Relaxed structures: GeS2

The amount of Al in GeS2 was varied, by putting it in place of one Ge atom in cells of 30 and 12 atoms. In each cell the atoms and the lattice relaxed.

GeS2 (I-42d), relaxed in AM05 (Quantum ESPRESSO):
{"group": "I-42d", "cell": {"a": 5.734, "c": 8.956}, "sites": [["Ge", "4a", 0, 0, 0], ["S", "8d", 0.2256, 0.75, 0.125]]}

Al substituting for Ge in GeS2 (I-42d), 10% Al, spin-polarized, relaxed in r2SCAN (our DFT code):
{"group": "I-4", "cell": {"a": 12.53, "c": 9.16}, "sites": [["Al", "2a", 0, 0, 0], ["Ge", "2d", 0, 0.5, 0.75], ["Ge", "8g", 0.0969, 0.7985, 0.2505], ["Ge", "8g", 0.0998, 0.3001, 0.5008], ["S", "8g", 0.0435, 0.1487, 0.1263], ["S", "8g", 0.0484, 0.656, 0.3812], ["S", "8g", 0.0537, 0.6438, 0.8732], ["S", "8g", 0.0582, 0.1532, 0.6258], ["S", "8g", 0.241, 0.7462, 0.1252]]}

Al substituting for Ge in GeS2 (I-42d), 10% Al, spin-polarized, relaxed in PBEsol (our DFT code):
{"group": "I-4", "cell": {"a": 12.294, "c": 9.155}, "sites": [["Al", "2a", 0, 0, 0], ["Ge", "2d", 0, 0.5, 0.75], ["Ge", "8g", 0.0966, 0.7986, 0.2494], ["Ge", "8g", 0.0996, 0.2997, 0.501], ["S", "8g", 0.0479, 0.1514, 0.1246], ["S", "8g", 0.0509, 0.6523, 0.3815], ["S", "8g", 0.0517, 0.648, 0.8734], ["S", "8g", 0.0537, 0.1512, 0.627], ["S", "8g", 0.2454, 0.7483, 0.125]]}

Al substituting for Ge in GeS2 (I-42d), 25% Al, spin-polarized, relaxed in r2SCAN (our DFT code):
{"group": "P-4", "cell": {"a": 5.497, "c": 9.34}, "sites": [["Al", "1a", 0, 0, 0], ["Ge", "1d", 0.5, 0.5, 0.5], ["Ge", "2g", 0, 0.5, 0.2485], ["S", "4h", 0.2405, 0.2534, 0.1269], ["S", "4h", 0.2455, 0.7403, 0.3785]]}

Al substituting for Ge in GeS2 (I-42d), 25% Al, spin-polarized, relaxed in PBEsol (our DFT code):
{"group": "P-4", "cell": {"a": 5.377, "c": 9.304}, "sites": [["Al", "1a", 0, 0, 0], ["Ge", "1d", 0.5, 0.5, 0.5], ["Ge", "2g", 0, 0.5, 0.2466], ["S", "4h", 0.2446, 0.7524, 0.378], ["S", "4h", 0.2538, 0.7456, 0.8744]]}

Al substituting for Ge in GeS2 (I-42d), 25% Al, spin-polarized, relaxed in AM05 (Quantum ESPRESSO):
{"group": "P-4", "cell": {"a": 5.542, "c": 9.228}, "sites": [["Al", "1a", 0, 0, 0], ["Ge", "1d", 0.5, 0.5, 0.5], ["Ge", "2g", 0, 0.5, 0.2477], ["S", "4h", 0.2403, 0.2539, 0.1263], ["S", "4h", 0.2451, 0.7393, 0.3786]]}
